Trigonal GaSc2H9 from first principles

GaSc2H9 was modelled from GaAl2F9 (P3; itself made from AlF3 by substitution) by replacing F by H, then replacing Al by Sc.

PBE: plane-wave DFT (Quantum ESPRESSO), gave the structure
PET-OMat-S: machine-learned potential, relaxed for itself
SCAN: meta-GGA DFT (VASP), at the PBE geometry

Computing times, on virtual CPUs of a shared server
Method | k-points | One run
PBE (Quantum ESPRESSO) | 7×7×5 | 1.9 min on 2 CPUs
SCAN (VASP) | 7×7×5 | not given
PET-OMat-S | n/a | under 1 s on 1 CPU
One run is the wall time to compute the 12-atom cell from scratch, at fixed geometry with those k-points, plus any analysis of its bands, orbitals and charges, which differs between methods.

A machine-learned potential finds that this structure, once disturbed, distorts and gains at least 141 meV per atom.

data_GaSc2H9
_symmetry_space_group_name_H-M 'P-3m1'
_symmetry_Int_Tables_number 164
_cell_length_a 5.301
_cell_length_b 5.301
_cell_length_c 6.515
_cell_angle_alpha 90
_cell_angle_beta 90
_cell_angle_gamma 120
loop_
_atom_site_label
_atom_site_fract_x
_atom_site_fract_y
_atom_site_fract_z
H1 0.154 0.308 0.3459
H2 0 0.5 0
Sc1 0.3333 0.6667 0.1821
Ga1 0 0 0.5

Sc has 6 H at 1.94 to 1.96 Å; Ga has 6 H at 1.73 Å.

Property | Method and value
Band gap (eV) | PBE gives 1.96, SCAN gives 2.40
Formation energy (eV/atom) | PBE gives −0.011, PET-OMat-S gives −0.014
Volume per atom (Å³) | PBE gives 13.21, PET-OMat-S gives 13.19
Harmonic-mean electron mass (m_e) | PBE gives 1.204
Harmonic-mean hole mass (m_e) | PBE gives 0.70

In PBE the gap is indirect; the valence edge is mainly H s; the conduction edge is mainly Sc d.

At 0 K, PET-OMat-S finds it unstable, with imaginary vibration at the zone centre (down to 470i cm⁻¹).